Relaxed structures: SrNi2As2

Biaxial strain was applied to SrNi2As2 in the (100) plane. Positive strain is tensile. The atoms and the rest of the lattice relaxed, so that the only stress is the imposed one.

SrNi2As2 (I4/mmm), relaxed in optB86b-vdW (VASP):
{"group": "I4/mmm", "cell": {"a": 4.154, "c": 10.246}, "sites": [["As", "4e", 0, 0, 0.3617], ["Ni", "4d", 0, 0.5, 0.25], ["Sr", "2a", 0, 0, 0]]}

SrNi2As2 (I4/mmm), relaxed in OFR2 (VASP):
{"group": "I4/mmm", "cell": {"a": 4.092, "c": 10.512}, "sites": [["As", "4e", 0, 0, 0.3585], ["Ni", "4d", 0, 0.5, 0.25], ["Sr", "2a", 0, 0, 0]]}

SrNi2As2 (I4/mmm), relaxed in HSE06 (our DFT code):
{"group": "I4/mmm", "cell": {"a": 4.162, "c": 10.052}, "sites": [["As", "4e", 0, 0, 0.3602], ["Ni", "4d", 0, 0.5, 0.25], ["Sr", "2a", 0, 0, 0]]}

SrNi2As2 (I4/mmm), relaxed in HSE12s (our DFT code):
{"group": "I4/mmm", "cell": {"a": 4.171, "c": 9.943}, "sites": [["As", "4e", 0, 0, 0.3594], ["Ni", "4d", 0, 0.5, 0.25], ["Sr", "2a", 0, 0, 0]]}

SrNi2As2 (I4/mmm), relaxed in optB88-vdW (CP2K):
{"group": "I4/mmm", "cell": {"a": 4.187, "c": 10.535}, "sites": [["As", "4e", 0, 0, 0.3595], ["Ni", "4d", 0, 0.5, 0.25], ["Sr", "2a", 0, 0, 0]]}

SrNi2As2 (I4/mmm), -1.5% biaxial strain in the (100) plane, relaxed in PBEsol (our DFT code):
{"group": "Immm", "cell": {"a": 4.049, "b": 4.14, "c": 9.987}, "sites": [["As", "4i", 0, 0, 0.3637], ["Ni", "4j", 0, 0.5, 0.2516], ["Sr", "2a", 0, 0, 0]]}

SrNi2As2 (I4/mmm), -1.5% biaxial strain in the (100) plane, relaxed in r2SCAN (our DFT code):
{"group": "Immm", "cell": {"a": 4.026, "b": 4.119, "c": 10.705}, "sites": [["As", "4i", 0, 0, 0.3571], ["Ni", "4j", 0, 0.5, 0.2518], ["Sr", "2a", 0, 0, 0]]}

SrNi2As2 (I4/mmm), -1.5% biaxial strain in the (100) plane, relaxed in OFR2 (VASP):
{"group": "Immm", "cell": {"a": 4.03, "b": 4.127, "c": 10.35}, "sites": [["As", "4i", 0, 0, 0.3607], ["Ni", "4j", 0, 0.5, 0.2519], ["Sr", "2a", 0, 0, 0]]}

SrNi2As2 (I4/mmm), -1.5% biaxial strain in the (100) plane, relaxed in HSE06 (our DFT code):
{"group": "Immm", "cell": {"a": 4.099, "b": 4.188, "c": 9.913}, "sites": [["As", "4i", 0, 0, 0.3624], ["Ni", "4j", 0, 0.5, 0.2513], ["Sr", "2a", 0, 0, 0]]}

SrNi2As2 (I4/mmm), -1.5% biaxial strain in the (100) plane, relaxed in HSE12s (our DFT code):
{"group": "Immm", "cell": {"a": 4.109, "b": 4.196, "c": 9.795}, "sites": [["As", "4i", 0, 0, 0.3617], ["Ni", "4j", 0, 0.5, 0.2511], ["Sr", "2a", 0, 0, 0]]}

SrNi2As2 (I4/mmm), -1.5% biaxial strain in the (100) plane, relaxed in optB88-vdW (CP2K):
{"group": "Immm", "cell": {"a": 4.123, "b": 4.217, "c": 10.388}, "sites": [["As", "4i", 0, 0, 0.3615], ["Ni", "4j", 0, 0.5, 0.2512], ["Sr", "2a", 0, 0, 0]]}

SrNi2As2 (I4/mmm), +1.5% biaxial strain in the (100) plane, relaxed in PBEsol (our DFT code):
{"group": "Immm", "cell": {"a": 4.082, "b": 4.172, "c": 10.291}, "sites": [["As", "4i", 0, 0, 0.36], ["Ni", "4j", 0, 0.5, 0.2516], ["Sr", "2a", 0, 0, 0]]}

SrNi2As2 (I4/mmm), +1.5% biaxial strain in the (100) plane, relaxed in r2SCAN (our DFT code):
{"group": "Immm", "cell": {"a": 4.057, "b": 4.149, "c": 11.032}, "sites": [["As", "4i", 0, 0, 0.3533], ["Ni", "4j", 0, 0.5, 0.2518], ["Sr", "2a", 0, 0, 0]]}

SrNi2As2 (I4/mmm), +1.5% biaxial strain in the (100) plane, relaxed in OFR2 (VASP):
{"group": "Immm", "cell": {"a": 4.062, "b": 4.153, "c": 10.665}, "sites": [["As", "4i", 0, 0, 0.3567], ["Ni", "4j", 0, 0.5, 0.2518], ["Sr", "2a", 0, 0, 0]]}

SrNi2As2 (I4/mmm), +1.5% biaxial strain in the (100) plane, relaxed in HSE06 (our DFT code):
{"group": "Immm", "cell": {"a": 4.137, "b": 4.224, "c": 10.215}, "sites": [["As", "4i", 0, 0, 0.3577], ["Ni", "4j", 0, 0.5, 0.2513], ["Sr", "2a", 0, 0, 0]]}

SrNi2As2 (I4/mmm), +1.5% biaxial strain in the (100) plane, relaxed in HSE12s (our DFT code):
{"group": "Immm", "cell": {"a": 4.15, "b": 4.234, "c": 10.093}, "sites": [["As", "4i", 0, 0, 0.3566], ["Ni", "4j", 0, 0.5, 0.2512], ["Sr", "2a", 0, 0, 0]]}

SrNi2As2 (I4/mmm), +1.5% biaxial strain in the (100) plane, relaxed in optB88-vdW (CP2K):
{"group": "Immm", "cell": {"a": 4.154, "b": 4.248, "c": 10.704}, "sites": [["As", "4i", 0, 0, 0.3577], ["Ni", "4j", 0, 0.5, 0.2514], ["Sr", "2a", 0, 0, 0]]}

SrNi2As2 (I4/mmm), +3% biaxial strain in the (100) plane, relaxed in PBEsol (our DFT code):
{"group": "Immm", "cell": {"a": 4.054, "b": 4.234, "c": 10.443}, "sites": [["As", "4i", 0, 0, 0.3578], ["Ni", "4j", 0, 0.5, 0.2531], ["Sr", "2a", 0, 0, 0]]}

SrNi2As2 (I4/mmm), +3% biaxial strain in the (100) plane, relaxed in optB86b-vdW (VASP):
{"group": "Immm", "cell": {"a": 4.092, "b": 4.279, "c": 10.554}, "sites": [["As", "4i", 0, 0, 0.3579], ["Ni", "4j", 0, 0.5, 0.2534], ["Sr", "2a", 0, 0, 0]]}

SrNi2As2 (I4/mmm), +3% biaxial strain in the (100) plane, relaxed in r2SCAN (our DFT code):
{"group": "Immm", "cell": {"a": 4.028, "b": 4.21, "c": 11.195}, "sites": [["As", "4i", 0, 0, 0.3517], ["Ni", "4j", 0, 0.5, 0.2536], ["Sr", "2a", 0, 0, 0]]}

SrNi2As2 (I4/mmm), +3% biaxial strain in the (100) plane, relaxed in OFR2 (VASP):
{"group": "Immm", "cell": {"a": 4.032, "b": 4.214, "c": 10.823}, "sites": [["As", "4i", 0, 0, 0.3549], ["Ni", "4j", 0, 0.5, 0.2535], ["Sr", "2a", 0, 0, 0]]}

SrNi2As2 (I4/mmm), +3% biaxial strain in the (100) plane, relaxed in HSE06 (our DFT code):
{"group": "Immm", "cell": {"a": 4.117, "b": 4.287, "c": 10.366}, "sites": [["As", "4i", 0, 0, 0.355], ["Ni", "4j", 0, 0.5, 0.2527], ["Sr", "2a", 0, 0, 0]]}

SrNi2As2 (I4/mmm), +3% biaxial strain in the (100) plane, relaxed in HSE12s (our DFT code):
{"group": "Immm", "cell": {"a": 4.15, "b": 4.296, "c": 10.242}, "sites": [["As", "4i", 0, 0, 0.3514], ["Ni", "4j", 0, 0.5, 0.2525], ["Sr", "2a", 0, 0, 0]]}

SrNi2As2 (I4/mmm), +3% biaxial strain in the (100) plane, relaxed in optB88-vdW (CP2K):
{"group": "Immm", "cell": {"a": 4.114, "b": 4.311, "c": 10.862}, "sites": [["As", "4i", 0, 0, 0.3561], ["Ni", "4j", 0, 0.5, 0.255], ["Sr", "2a", 0, 0, 0]]}

SrNi2As2 (I4/mmm), +3% biaxial strain in the (100) plane, other dimensions held, relaxed in PBEsol (our DFT code):
{"group": "Immm", "cell": {"a": 4.11, "b": 4.234, "c": 10.443}, "sites": [["As", "4i", 0, 0, 0.3566], ["Ni", "4j", 0, 0.5, 0.252], ["Sr", "2a", 0, 0, 0]]}

SrNi2As2 (I4/mmm), +3% biaxial strain in the (100) plane, other dimensions held, relaxed in r2SCAN (our DFT code):
{"group": "Immm", "cell": {"a": 4.088, "b": 4.21, "c": 11.195}, "sites": [["As", "4i", 0, 0, 0.3504], ["Ni", "4j", 0, 0.5, 0.2523], ["Sr", "2a", 0, 0, 0]]}

SrNi2As2 (I4/mmm), +3% biaxial strain in the (100) plane, other dimensions held, relaxed in OFR2 (VASP):
{"group": "Immm", "cell": {"a": 4.092, "b": 4.214, "c": 10.823}, "sites": [["As", "4i", 0, 0, 0.3537], ["Ni", "4j", 0, 0.5, 0.2522], ["Sr", "2a", 0, 0, 0]]}

SrNi2As2 (I4/mmm), +3% biaxial strain in the (100) plane, other dimensions held, relaxed in HSE06 (our DFT code):
{"group": "Immm", "cell": {"a": 4.162, "b": 4.287, "c": 10.366}, "sites": [["As", "4i", 0, 0, 0.3535], ["Ni", "4j", 0, 0.5, 0.252], ["Sr", "2a", 0, 0, 0]]}

SrNi2As2 (I4/mmm), +3% biaxial strain in the (100) plane, other dimensions held, relaxed in HSE12s (our DFT code):
{"group": "Immm", "cell": {"a": 4.171, "b": 4.296, "c": 10.242}, "sites": [["As", "4i", 0, 0, 0.3503], ["Ni", "4j", 0, 0.5, 0.2521], ["Sr", "2a", 0, 0, 0]]}

SrNi2As2 (I4/mmm), +3% biaxial strain in the (100) plane, other dimensions held, relaxed in optB88-vdW (CP2K):
{"group": "Immm", "cell": {"a": 4.186, "b": 4.311, "c": 10.862}, "sites": [["As", "4i", 0, 0, 0.3549], ["Ni", "4j", 0, 0.5, 0.2514], ["Sr", "2a", 0, 0, 0]]}
